Relaxed structures: Sc2InN3

Films of Sc2InN3 with (001) faces were cut to different thicknesses. Each has the bulk's composition, and bare surfaces. Indices refer to the conventional cell of the ordered crystal (Immm). On the cubic axes of the simpler crystal in which Sc and In aren't told apart, (001) is of the type {110}. The in-plane lattice was held at the bulk's, and all atoms relaxed.

The (001) surface of Sc2InN3 (Immm), 4.8 Å film, relaxed in PBEsol (VASP):
6
Lattice="4.5393 0 0 0 3.2199 0 0 0 16.3695" pbc="T T F"
N 0 1.61 6.564
Sc 2.27 1.61 6.705
In 0 0 8.185
N 2.27 0 8.185
Sc 2.27 1.61 9.664
N 0 1.61 9.805

The (001) surface of Sc2InN3 (Immm), 9.6 Å film, relaxed in PBEsol (VASP):
12
Lattice="4.5393 0 0 0 3.2199 0 0 0 21.1591" pbc="T T F"
N 0 1.61 6.553
Sc 2.27 1.61 6.754
In 0 0 8.037
N 2.27 0 8.118
N 0 1.61 9.913
Sc 2.27 1.61 9.865
N 2.27 0 11.246
Sc 0 0 11.294
N 0 1.61 13.041
In 2.27 1.61 13.123
Sc 0 0 14.405
N 2.27 0 14.606

The (001) surface of Sc2InN3 (Immm), 14.4 Å film, relaxed in PBEsol (VASP):
18
Lattice="4.5393 0 0 0 3.2199 0 0 0 25.9486" pbc="T T F"
N 0 1.61 6.553
Sc 2.27 1.61 6.746
In 0 0 8.051
N 2.27 0 8.125
Sc 2.27 1.61 9.835
N 0 1.61 9.891
N 2.27 0 11.273
Sc 0 0 11.351
N 0 1.61 12.974
In 2.27 1.61 12.974
Sc 0 0 14.598
N 2.27 0 14.676
N 0 1.61 16.058
Sc 2.27 1.61 16.114
N 2.27 0 17.823
In 0 0 17.897
Sc 2.27 1.61 19.202
N 0 1.61 19.396

The (001) surface of Sc2InN3 (Immm), 19.2 Å film, relaxed in PBEsol (VASP):
24
Lattice="4.5393 0 0 0 3.2199 0 0 0 30.7382" pbc="T T F"
N 0 1.61 6.552
Sc 2.27 1.61 6.746
In 0 0 8.048
N 2.27 0 8.122
Sc 2.27 1.61 9.838
N 0 1.61 9.894
Sc 0 0 11.34
N 2.27 0 11.264
N 0 1.61 12.986
In 2.27 1.61 12.988
Sc 0 0 14.561
N 2.27 0 14.649
N 0 1.61 16.089
Sc 2.27 1.61 16.177
In 0 0 17.75
N 2.27 0 17.752
Sc 2.27 1.61 19.398
N 0 1.61 19.474
N 2.27 0 20.844
Sc 0 0 20.901
N 0 1.61 22.616
In 2.27 1.61 22.69
Sc 0 0 23.992
N 2.27 0 24.186
